Computed properties of LuRu5 (P6/mmm)

This crystal was derived from LuNi5 (P6/mmm) by replacing Ni by Ru.

The geometry is from PBE (ABINIT, 54 Ha cutoff) under symmetry constraints. Single-point runs followed with r2SCAN (VASP). Values from the machine-learned potential MACE-MPA-0 and PBEsol (VASP) follow a separate relaxation.

Computing times, on virtual CPUs of a shared server
Method | k-points | One run
PBE (ABINIT) | 9×9×10 | 24 min on 16 CPUs
PBEsol (VASP) | 9×9×10 | not given
r2SCAN (VASP) | 9×9×10 | not given
MACE-MPA-0 | n/a | under 1 s on 1 CPU
One run is the wall time to compute the 6-atom cell from scratch, at fixed geometry with those k-points, plus any analysis of its bands, orbitals and charges, which differs between methods.

A machine-learned potential finds that this structure, once disturbed, distorts and gains at least 114 meV per atom. The density of states is a broadened average over interpolated bands, and can be 20% or more from the value at the Fermi level itself. The spins were started parallel, and another order may lie lower.

Method | Formation energy (eV/atom) | Spin moment per atom (μB) | Volume per atom (Å³) | Density of states at E_F (states/eV per atom)
PBE | 0.168 | 0.28 | 16.68 | 1.79
MACE-MPA-0 | 0.131 | n/a | 16.64 | n/a
r2SCAN | n/a | 0.80 | n/a | 0.97
PBEsol | n/a | 0.00 | n/a | 1.79

It has no band gap in PBE, and the states at the Fermi level are mainly Ru d. In VASP, PBE gives a spin moment per atom of 0.22 μB.

At 0 K, MACE-MPA-0 finds it unstable, with imaginary vibration at the zone centre (down to 58i cm⁻¹). In PBE it is unstable against its elements.

The crystal is hexagonal (P6/mmm). Its primitive cell in POSCAR format:
LuRu5
1.0
0 2.5735 -4.4575
0 2.5735 4.4575
4.3622 0 0
Ru Lu
5 1
Direct
0 0.5 0.5
0.3333 0.6667 0
0.6667 0.3333 0
0.5 0 0.5
0.5 0.5 0.5
0 0 0